Relaxed structures: In5N2PAs2

In In5N2PAs2, every In atom was replaced by Al or Ga. Each began in the structure of In5N2PAs2, and the atoms and the lattice relaxed within its symmetry.

In5N2PAs2 (Imm2), relaxed in PBEsol (VASP):
{"group": "Imm2", "cell": {"a": 3.925, "b": 20.092, "c": 5.507}, "sites": [["As", "4d", 0, 0.3852, 0.996], ["In", "2b", 0, 0.5, 0.7866], ["In", "4d", 0, 0.1137, 0.7999], ["In", "4d", 0, 0.2832, 0.6938], ["N", "4d", 0, 0.2092, 0.9894], ["P", "2a", 0, 0, 0.0053]]}

Al5N2PAs2 (Imm2), relaxed in PBEsol (VASP):
{"group": "Imm2", "cell": {"a": 3.552, "b": 18.78, "c": 4.879}, "sites": [["Al", "2b", 0, 0.5, 0.2112], ["Al", "4d", 0, 0.1196, 0.1825], ["Al", "4d", 0, 0.2799, 0.3104], ["As", "4d", 0, 0.3838, 0.0099], ["N", "4d", 0, 0.212, 0.0109], ["P", "2a", 0, 0, 0.0113]]}

Ga5N2PAs2 (Imm2), relaxed in PBEsol (VASP):
{"group": "Imm2", "cell": {"a": 3.635, "b": 18.532, "c": 5.049}, "sites": [["As", "4d", 0, 0.3866, 0.9975], ["Ga", "2b", 0, 0.5, 0.7764], ["Ga", "4d", 0, 0.1163, 0.7998], ["Ga", "4d", 0, 0.2836, 0.7], ["N", "4d", 0, 0.2097, 0.9892], ["P", "2a", 0, 0, 0.0006]]}
